Crystal record: Au3Hg2In3Te8 (P-4)

Au3Hg2In3Te8 was built from Ag3Hg2In3Te8 (P-4) by replacing Ag by Au.

Method
Our DFT code relaxed the cell in r2SCAN, with our DFT code's soft PAW datasets, plane waves to 500 eV, Gaussian smearing of 0.02 eV. A copy was also relaxed with the hybrid HSE06 (our DFT code), PBEsol (our DFT code) and the machine-learned potential SevenNet-l3i5.

Computing times, on virtual CPUs of a shared AMD EPYC server
Method | k-points | One run
r2SCAN (our DFT code) | 4×4×2 | 70 s on 2 CPUs
r2SCAN (VASP) | 4×4×2 | not given
PBEsol (our DFT code) | 4×4×2 | 66 s on 1 CPU
SCAN+rVV10 (VASP) | 4×4×2 | not given
r2SCAN+rVV10+SOC (our DFT code) | 4×4×2 | 89 s on 6 CPUs
HSE06 (our DFT code) | 3×3×2 | 89 s on 4 CPUs
SevenNet-l3i5 | n/a | under 1 s on 1 CPU
One run is the wall time to compute the 16-atom cell from scratch, at fixed geometry with those k-points, plus any analysis of its bands, orbitals and charges, which differs between methods. Semilocal runs correct the energies, forces and stresses of HSE06 (our DFT code) for a coarse k-mesh, and a single run's time leaves them out.

Structure
Tetragonal, P-4 (No. 81), with a = 6.476 Å, c = 12.937 Å
Au 1a (0, 0, 0), 2g (0, 1/2, 0.2454)
In 1c (1/2, 1/2, 0), 2g (1/2, 0, 0.2477)
Te 4h (0.238, 0.249, 0.1233), 4h (0.256, 0.243, 0.6308)
Hg 1b (0, 0, 1/2), 1d (1/2, 1/2, 1/2)

In has 4 Te at 2.83 to 2.84 Å; Hg has 4 Te at 2.84 to 2.85 Å.

Properties
Property | r2SCAN | HSE06 | PBEsol | SevenNet-l3i5
Formation energy (eV/atom) | −0.270 | −0.317 | −0.163 | −0.242
Volume per atom (Å³) | 33.91 | 33.81 | 33.09 | 35.32
Bulk modulus (GPa) | n/a | n/a | 48 | 39
Shear modulus (GPa) | n/a | n/a | 15 | 11
Debye temperature from elasticity (K) | n/a | n/a | 149 | 130
Highest TO phonon at Γ (cm⁻¹) | 165 | n/a | 164 | 153

It has no band gap in r2SCAN. It has none in HSE06 either.

Stability
At 0 K, r2SCAN finds no imaginary vibration at the zone centre.